Relaxed structures: NaLi7O4

Biaxial strain was applied to NaLi7O4 in the (010) plane. Positive strain is tensile. Indices refer to the conventional cell of the ordered crystal (Cm). The atoms and the rest of the lattice relaxed, so that the only stress is the imposed one.

NaLi7O4 (Cm), -0.5% biaxial strain in the (010) plane, relaxed in PBEsol (Quantum ESPRESSO):
{"group": "Cm", "cell": {"a": 11.287, "b": 3.308, "c": 5.768, "beta": 100.33}, "sites": [["Li", "2a", 0.0666, 0, 0.679], ["Li", "2a", 0.0675, 0.5, 0.1959], ["Li", "2a", 0.1825, 0, 0.0687], ["Li", "2a", 0.1865, 0.5, 0.5558], ["Li", "2a", 0.2929, 0.5, 0.9413], ["Li", "2a", 0.3152, 0, 0.4192], ["Li", "2a", 0.445, 0.5, 0.3064], ["Na", "2a", 0.4344, 0, 0.8171], ["O", "2a", 0.0037, 0.5, 0.4851], ["O", "2a", 0.0143, 0, 0.0286], ["O", "2a", 0.2373, 0, 0.7503], ["O", "2a", 0.254, 0.5, 0.2524]]}

NaLi7O4 (Cm), +0.5% biaxial strain in the (010) plane, relaxed in PBEsol (Quantum ESPRESSO):
{"group": "Cm", "cell": {"a": 11.401, "b": 3.289, "c": 5.826, "beta": 100.33}, "sites": [["Li", "2a", 0.0672, 0.5, 0.1963], ["Li", "2a", 0.0672, 0, 0.6786], ["Li", "2a", 0.1818, 0, 0.0699], ["Li", "2a", 0.1871, 0.5, 0.5556], ["Li", "2a", 0.2908, 0.5, 0.941], ["Li", "2a", 0.3159, 0, 0.4164], ["Li", "2a", 0.4461, 0.5, 0.3062], ["Na", "2a", 0.4339, 0, 0.8166], ["O", "2a", 0.004, 0.5, 0.4857], ["O", "2a", 0.015, 0, 0.0299], ["O", "2a", 0.2371, 0, 0.7515], ["O", "2a", 0.2539, 0.5, 0.2522]]}

NaLi7O4 (Cm), +1% biaxial strain in the (010) plane, relaxed in PBEsol (Quantum ESPRESSO):
{"group": "Cm", "cell": {"a": 11.458, "b": 3.281, "c": 5.855, "beta": 100.33}, "sites": [["Li", "2a", 0.067, 0.5, 0.1965], ["Li", "2a", 0.0675, 0, 0.6785], ["Li", "2a", 0.1814, 0, 0.0705], ["Li", "2a", 0.1874, 0.5, 0.5556], ["Li", "2a", 0.2897, 0.5, 0.9409], ["Li", "2a", 0.3162, 0, 0.4147], ["Li", "2a", 0.4467, 0.5, 0.3061], ["Na", "2a", 0.4336, 0, 0.8163], ["O", "2a", 0.0042, 0.5, 0.486], ["O", "2a", 0.0153, 0, 0.0306], ["O", "2a", 0.237, 0, 0.7522], ["O", "2a", 0.2539, 0.5, 0.2521]]}

NaLi7O4 (Cm), +1% biaxial strain in the (010) plane, other dimensions held, relaxed in PBEsol (Quantum ESPRESSO):
{"group": "Cm", "cell": {"a": 11.458, "b": 3.299, "c": 5.855, "beta": 100.33}, "sites": [["Li", "2a", 0.067, 0.5, 0.1964], ["Li", "2a", 0.0675, 0, 0.6784], ["Li", "2a", 0.1814, 0, 0.0702], ["Li", "2a", 0.1874, 0.5, 0.5556], ["Li", "2a", 0.2898, 0.5, 0.941], ["Li", "2a", 0.3162, 0, 0.4148], ["Li", "2a", 0.4467, 0.5, 0.3061], ["Na", "2a", 0.4338, 0, 0.8167], ["O", "2a", 0.0041, 0.5, 0.4858], ["O", "2a", 0.0153, 0, 0.0304], ["O", "2a", 0.237, 0, 0.7522], ["O", "2a", 0.2539, 0.5, 0.2522]]}
